Sc4AsN3 (Pm-3m)

This crystal was modelled from ScN (Fm-3m) by replacing 25% of the N by As in an ordered pattern.

How was it computed?
We optimised the atoms and lattice with plane-wave r2SCAN in VASP, keeping the symmetry. For comparison we relaxed it with PBEsol (VASP) and the machine-learned potential PET-OMAD-S.

Computing times, on virtual CPUs of a shared Intel Xeon server
Method | k-points | One run
r2SCAN (VASP) | 9×9×9 | 3.1 min on 1 CPU
PBEsol (VASP) | 9×9×9 | 85 s on 1 CPU
revTPSS (VASP) | 9×9×9 | 5.5 min on 1 CPU
r2SCAN-L (VASP) | 9×9×9 | 3.7 min on 1 CPU
HSE06 (VASP) | 8×8×8 | 24 min on 16 CPUs
PET-OMAD-S | n/a | under 1 s on 1 CPU
One run is the wall time to compute the 8-atom cell from scratch, at fixed geometry with those k-points, plus any analysis of its bands, orbitals and charges, which differs between methods. HSE06 (VASP) takes its exact exchange from every second k-point along each axis.

A machine-learned potential finds that this structure, once disturbed, distorts and gains at least 167 meV per atom.

What does the calculation predict?
Property | r2SCAN | PBEsol | PET-OMAD-S
Formation energy (eV/atom) | −1.559 | −1.434 | −1.440
Volume per atom (Å³) | 13.91 | 13.51 | 13.52
Bulk modulus (GPa) | n/a | 153 | 149
Shear modulus (GPa) | n/a | 115 | 115
Debye temperature from elasticity (K) | n/a | 693 | 692

It has no band gap in r2SCAN.

What is known of its stability?
At 0 K, PBEsol finds it unstable, with imaginary vibration at the zone centre (down to 116i cm⁻¹).

Where are the atoms?
The crystal is cubic (Pm-3m). Its primitive cell in extended XYZ format, in Å:
8
Lattice="0 4.8096 0 0 0 4.8096 4.8096 0 0" pbc="T T T"
As 2.405 2.405 2.405
N 0 2.405 0
N 0 0 2.405
N 2.405 0 0
Sc 0 0 0
Sc 2.405 0 2.405
Sc 2.405 2.405 0
Sc 0 2.405 2.405